Crystal record: InAl5As6 (C222)

The starting structure is that of AlAs (F-43m), with 1/6 of the Al replaced by In in one ordered arrangement.

We optimised the atoms and lattice with plane-wave r2SCAN in our DFT code, keeping the symmetry. For comparison we relaxed it with the hybrid HSE06 (our DFT code).

Computing times, on virtual CPUs of a shared AMD EPYC server
Method | k-points | One run
r2SCAN (our DFT code) | 4×4×4 | 83 s on 1 CPU
r2SCAN (VASP) | 4×4×4 | not given
r2SCAN+SOC (our DFT code) | 4×4×4 | 1.9 min on 2 CPUs
DD-RSH-CAM (VASP) | 3×3×2 | not given
HSE06 (our DFT code) | 3×3×3 | 84 s on 2 CPUs
One run is the wall time to compute the 12-atom cell from scratch, at fixed geometry with those k-points, plus any analysis of its bands, orbitals and charges, which differs between methods. One run of DD-RSH-CAM (VASP) leaves out the run for its permittivity. Semilocal runs correct the energies, forces and stresses of HSE06 (our DFT code) for a coarse k-mesh, and a single run's time leaves them out.

For the thermal conductivity, force constants were fitted to randomly displaced supercells, with k-meshes of their own, for the phonons' Boltzmann equation with three-phonon, four-phonon and isotope scattering. The crystal is perfect, ordered and at its 0 K volume, and conduction and scattering by electrons are left out. With r2SCAN or PBEsol, half of about 90 measured crystals came within a fifth and nine in ten within a factor of 2, not counting the softest and most anharmonic, for which no value is given. A random alloy can conduct several times less than an ordered one, and tens of times less if its masses differ widely. A learned potential lacks long-range dipole forces, and is typically 10 to 25% from DFT. The HSE06 k-mesh is coarse, which can put its gap about 0.05 eV off.

The crystal is orthorhombic (C222). Its primitive cell in fractional coordinates:
a, b, c = 9.081, 9.081, 5.746 Å; α, β, γ = 90°, 90°, 143.11°
Al 0.8323 0.1677 0
Al 0.3307 0.6693 0.5
Al 0.6693 0.3307 0.5
Al 0 0 0.5
Al 0.1677 0.8323 0
As 0.1509 0.3265 0.2627
As 0.6735 0.8491 0.7373
As 0.8491 0.6735 0.2627
As 0 0.5 0.7542
As 0.3265 0.1509 0.7373
As 0.5 0 0.2458
In 0.5 0.5 0

Property | r2SCAN | HSE06
Band gap (eV) | 1.82 | 2.10
Formation energy (eV/atom) | −0.587 | −0.578
Volume per atom (Å³) | 23.70 | 23.75
Mean lattice thermal conductivity at 300 K (W/(m K)) | 30.2 | n/a

In r2SCAN the gap is nearly direct; the valence edge is mainly As p; the conduction edge is mainly Al p and As s. The machine-learned potential PET-OMat-S+D3(BJ) disagrees on the formation energy, giving −0.364 eV/atom. PBEsol in our DFT code disagrees on the formation energy, giving −0.393 eV/atom. The tight-binding model GFN1-xTB has no result, as it failed a test of convergence.

At 0 K, r2SCAN finds no imaginary vibration at the zone centre.